Relaxed structures: C4Si

A uniaxial stress strained C4Si along [0001]. Positive strain is tensile. Indices refer to the conventional cell of the ordered crystal (R3m). On the cubic axes of the simpler crystal in which Si and C aren't told apart, [0001] is of the type <111>. The atoms and the rest of the lattice relaxed, so that the only stress is the imposed one.

C4Si (R3m), relaxed in r2SCAN (VASP):
{"group": "R3m", "cell": {"a": 2.769, "c": 34.244}, "sites": [["C", "3a", 0, 0, 0.1507], ["C", "3a", 0, 0, 0.1953], ["C", "3a", 0, 0, 0.3472], ["C", "3a", 0, 0, 0.5436], ["C", "3a", 0, 0, 0.7573], ["C", "3a", 0, 0, 0.8022], ["C", "3a", 0, 0, 0.9537], ["C", "3a", 0, 0, 0.9987], ["Si", "3a", 0, 0, 0.4024], ["Si", "3a", 0, 0, 0.5988]]}

C4Si (R3m), relaxed in PBEsol (VASP):
{"group": "R3m", "cell": {"a": 2.757, "c": 34.301}, "sites": [["C", "3a", 0, 0, 0.1507], ["C", "3a", 0, 0, 0.1952], ["C", "3a", 0, 0, 0.347], ["C", "3a", 0, 0, 0.5432], ["C", "3a", 0, 0, 0.7578], ["C", "3a", 0, 0, 0.8024], ["C", "3a", 0, 0, 0.9541], ["C", "3a", 0, 0, 0.9987], ["Si", "3a", 0, 0, 0.4022], ["Si", "3a", 0, 0, 0.5985]]}

C4Si (R3m), -2.4% uniaxial strain along [0001], relaxed in r2SCAN (VASP):
{"group": "R3m", "cell": {"a": 2.776, "c": 33.422}, "sites": [["C", "3a", 0, 0, 0.1507], ["C", "3a", 0, 0, 0.1956], ["C", "3a", 0, 0, 0.3472], ["C", "3a", 0, 0, 0.5437], ["C", "3a", 0, 0, 0.757], ["C", "3a", 0, 0, 0.8023], ["C", "3a", 0, 0, 0.9534], ["C", "3a", 0, 0, 0.9988], ["Si", "3a", 0, 0, 0.4024], ["Si", "3a", 0, 0, 0.5989]]}

C4Si (R3m), -2.4% uniaxial strain along [0001], relaxed in PBEsol (VASP):
{"group": "R3m", "cell": {"a": 2.766, "c": 33.478}, "sites": [["C", "3a", 0, 0, 0.0011], ["C", "3a", 0, 0, 0.0462], ["C", "3a", 0, 0, 0.1975], ["C", "3a", 0, 0, 0.2425], ["C", "3a", 0, 0, 0.4567], ["C", "3a", 0, 0, 0.653], ["C", "3a", 0, 0, 0.8045], ["C", "3a", 0, 0, 0.8493], ["Si", "3a", 0, 0, 0.4014], ["Si", "3a", 0, 0, 0.5978]]}

C4Si (R3m), -1.2% uniaxial strain along [0001], relaxed in r2SCAN (VASP):
{"group": "R3m", "cell": {"a": 2.772, "c": 33.833}, "sites": [["C", "3a", 0, 0, 0.1507], ["C", "3a", 0, 0, 0.1954], ["C", "3a", 0, 0, 0.3472], ["C", "3a", 0, 0, 0.5436], ["C", "3a", 0, 0, 0.7571], ["C", "3a", 0, 0, 0.8022], ["C", "3a", 0, 0, 0.9536], ["C", "3a", 0, 0, 0.9987], ["Si", "3a", 0, 0, 0.4024], ["Si", "3a", 0, 0, 0.5989]]}

C4Si (R3m), -1.2% uniaxial strain along [0001], relaxed in PBEsol (VASP):
{"group": "R3m", "cell": {"a": 2.761, "c": 33.889}, "sites": [["C", "3a", 0, 0, 0.1507], ["C", "3a", 0, 0, 0.1954], ["C", "3a", 0, 0, 0.347], ["C", "3a", 0, 0, 0.5433], ["C", "3a", 0, 0, 0.7577], ["C", "3a", 0, 0, 0.8024], ["C", "3a", 0, 0, 0.954], ["C", "3a", 0, 0, 0.9988], ["Si", "3a", 0, 0, 0.4022], ["Si", "3a", 0, 0, 0.5986]]}

C4Si (R3m), +1.2% uniaxial strain along [0001], relaxed in r2SCAN (VASP):
{"group": "R3m", "cell": {"a": 2.766, "c": 34.655}, "sites": [["C", "3a", 0, 0, 0.1507], ["C", "3a", 0, 0, 0.1952], ["C", "3a", 0, 0, 0.3472], ["C", "3a", 0, 0, 0.5435], ["C", "3a", 0, 0, 0.7575], ["C", "3a", 0, 0, 0.8022], ["C", "3a", 0, 0, 0.9538], ["C", "3a", 0, 0, 0.9986], ["Si", "3a", 0, 0, 0.4025], ["Si", "3a", 0, 0, 0.5989]]}

C4Si (R3m), +1.2% uniaxial strain along [0001], relaxed in PBEsol (VASP):
{"group": "R3m", "cell": {"a": 2.754, "c": 34.713}, "sites": [["C", "3a", 0, 0, 0.1507], ["C", "3a", 0, 0, 0.1951], ["C", "3a", 0, 0, 0.3469], ["C", "3a", 0, 0, 0.5431], ["C", "3a", 0, 0, 0.758], ["C", "3a", 0, 0, 0.8023], ["C", "3a", 0, 0, 0.9543], ["C", "3a", 0, 0, 0.9987], ["Si", "3a", 0, 0, 0.4023], ["Si", "3a", 0, 0, 0.5986]]}

C4Si (R3m), +2.4% uniaxial strain along [0001], relaxed in r2SCAN (VASP):
{"group": "R3m", "cell": {"a": 2.763, "c": 35.066}, "sites": [["C", "3a", 0, 0, 0.0014], ["C", "3a", 0, 0, 0.046], ["C", "3a", 0, 0, 0.1978], ["C", "3a", 0, 0, 0.2424], ["C", "3a", 0, 0, 0.4566], ["C", "3a", 0, 0, 0.6529], ["C", "3a", 0, 0, 0.805], ["C", "3a", 0, 0, 0.8493], ["Si", "3a", 0, 0, 0.4011], ["Si", "3a", 0, 0, 0.5975]]}

C4Si (R3m), +2.4% uniaxial strain along [0001], relaxed in PBEsol (VASP):
{"group": "R3m", "cell": {"a": 2.75, "c": 35.124}, "sites": [["C", "3a", 0, 0, 0.0014], ["C", "3a", 0, 0, 0.0456], ["C", "3a", 0, 0, 0.1977], ["C", "3a", 0, 0, 0.2418], ["C", "3a", 0, 0, 0.457], ["C", "3a", 0, 0, 0.6531], ["C", "3a", 0, 0, 0.8051], ["C", "3a", 0, 0, 0.8493], ["Si", "3a", 0, 0, 0.4014], ["Si", "3a", 0, 0, 0.5976]]}

C4Si (R3m), +2.4% uniaxial strain along [0001], other dimensions held, relaxed in r2SCAN (VASP):
{"group": "R3m", "cell": {"a": 2.769, "c": 35.066}, "sites": [["C", "3a", 0, 0, 0.0014], ["C", "3a", 0, 0, 0.0461], ["C", "3a", 0, 0, 0.1979], ["C", "3a", 0, 0, 0.2424], ["C", "3a", 0, 0, 0.4566], ["C", "3a", 0, 0, 0.6528], ["C", "3a", 0, 0, 0.805], ["C", "3a", 0, 0, 0.8493], ["Si", "3a", 0, 0, 0.4011], ["Si", "3a", 0, 0, 0.5974]]}

C4Si (R3m), +2.4% uniaxial strain along [0001], other dimensions held, relaxed in PBEsol (VASP):
{"group": "R3m", "cell": {"a": 2.757, "c": 35.124}, "sites": [["C", "3a", 0, 0, 0.0014], ["C", "3a", 0, 0, 0.0456], ["C", "3a", 0, 0, 0.1977], ["C", "3a", 0, 0, 0.2419], ["C", "3a", 0, 0, 0.457], ["C", "3a", 0, 0, 0.6531], ["C", "3a", 0, 0, 0.8051], ["C", "3a", 0, 0, 0.8493], ["Si", "3a", 0, 0, 0.4014], ["Si", "3a", 0, 0, 0.5976]]}
